Relaxed structures: InS

Hydrostatic pressure was applied to InS. The atoms and the lattice relaxed at each pressure.

InS (P63/mmc), relaxed in HSE06+D3 (VASP):
{"group": "P6_3/mmc", "cell": {"a": 3.874, "c": 16.639}, "sites": [["In", "4f", "1/3", "2/3", 0.1661], ["S", "4f", "1/3", "2/3", 0.5969]]}

InS (P63/mmc), at 2 GPa, relaxed in HSE06+D3 (VASP):
{"group": "P6_3/mmc", "cell": {"a": 3.826, "c": 15.912}, "sites": [["In", "4f", "1/3", "2/3", 0.1631], ["S", "4f", "1/3", "2/3", 0.5901]]}

InS (P63/mmc), at 2 GPa, relaxed in rev-vdW-DF2 (Quantum ESPRESSO):
{"group": "P6_3/mmc", "cell": {"a": 3.841, "c": 15.823}, "sites": [["In", "4f", "1/3", "2/3", 0.1625], ["S", "4f", "1/3", "2/3", 0.5867]]}

InS (P63/mmc), at 2 GPa, relaxed in r2SCAN+D3(BJ) (VASP):
{"group": "P6_3/mmc", "cell": {"a": 3.824, "c": 15.834}, "sites": [["In", "4f", "1/3", "2/3", 0.1628], ["S", "4f", "1/3", "2/3", 0.5885]]}

InS (P63/mmc), at 2 GPa, relaxed in LDA (SIESTA):
{"group": "P6_3/mmc", "cell": {"a": 3.785, "c": 15.454}, "sites": [["In", "4f", "1/3", "2/3", 0.1618], ["S", "4f", "1/3", "2/3", 0.5832]]}

InS (P63/mmc), at 4 GPa, relaxed in HSE06+D3 (VASP):
{"group": "P6_3/mmc", "cell": {"a": 3.784, "c": 15.583}, "sites": [["In", "4f", "1/3", "2/3", 0.1621], ["S", "4f", "1/3", "2/3", 0.5867]]}

InS (P63/mmc), at 4 GPa, relaxed in rev-vdW-DF2 (Quantum ESPRESSO):
{"group": "P6_3/mmc", "cell": {"a": 3.793, "c": 15.568}, "sites": [["In", "4f", "1/3", "2/3", 0.162], ["S", "4f", "1/3", "2/3", 0.5839]]}

InS (P63/mmc), at 4 GPa, relaxed in r2SCAN+D3(BJ) (VASP):
{"group": "P6_3/mmc", "cell": {"a": 3.782, "c": 15.565}, "sites": [["In", "4f", "1/3", "2/3", 0.1621], ["S", "4f", "1/3", "2/3", 0.5858]]}

InS (P63/mmc), at 4 GPa, relaxed in LDA (SIESTA):
{"group": "P6_3/mmc", "cell": {"a": 3.741, "c": 15.274}, "sites": [["In", "4f", "1/3", "2/3", 0.1615], ["S", "4f", "1/3", "2/3", 0.5811]]}

InS (P63/mmc), at 8 GPa, relaxed in HSE06+D3 (VASP):
{"group": "P6_3/mmc", "cell": {"a": 3.709, "c": 15.219}, "sites": [["In", "4f", "1/3", "2/3", 0.1613], ["S", "4f", "1/3", "2/3", 0.5826]]}

InS (P63/mmc), at 8 GPa, relaxed in rev-vdW-DF2 (Quantum ESPRESSO):
{"group": "P6_3/mmc", "cell": {"a": 3.711, "c": 15.267}, "sites": [["In", "4f", "1/3", "2/3", 0.1617], ["S", "4f", "1/3", "2/3", 0.5804]]}

InS (P63/mmc), at 8 GPa, relaxed in r2SCAN+D3(BJ) (VASP):
{"group": "P6_3/mmc", "cell": {"a": 3.707, "c": 15.257}, "sites": [["In", "4f", "1/3", "2/3", 0.1617], ["S", "4f", "1/3", "2/3", 0.5823]]}

InS (P63/mmc), at 8 GPa, relaxed in LDA (SIESTA):
{"group": "P6_3/mmc", "cell": {"a": 3.665, "c": 15.043}, "sites": [["In", "4f", "1/3", "2/3", 0.1615], ["S", "4f", "1/3", "2/3", 0.5782]]}
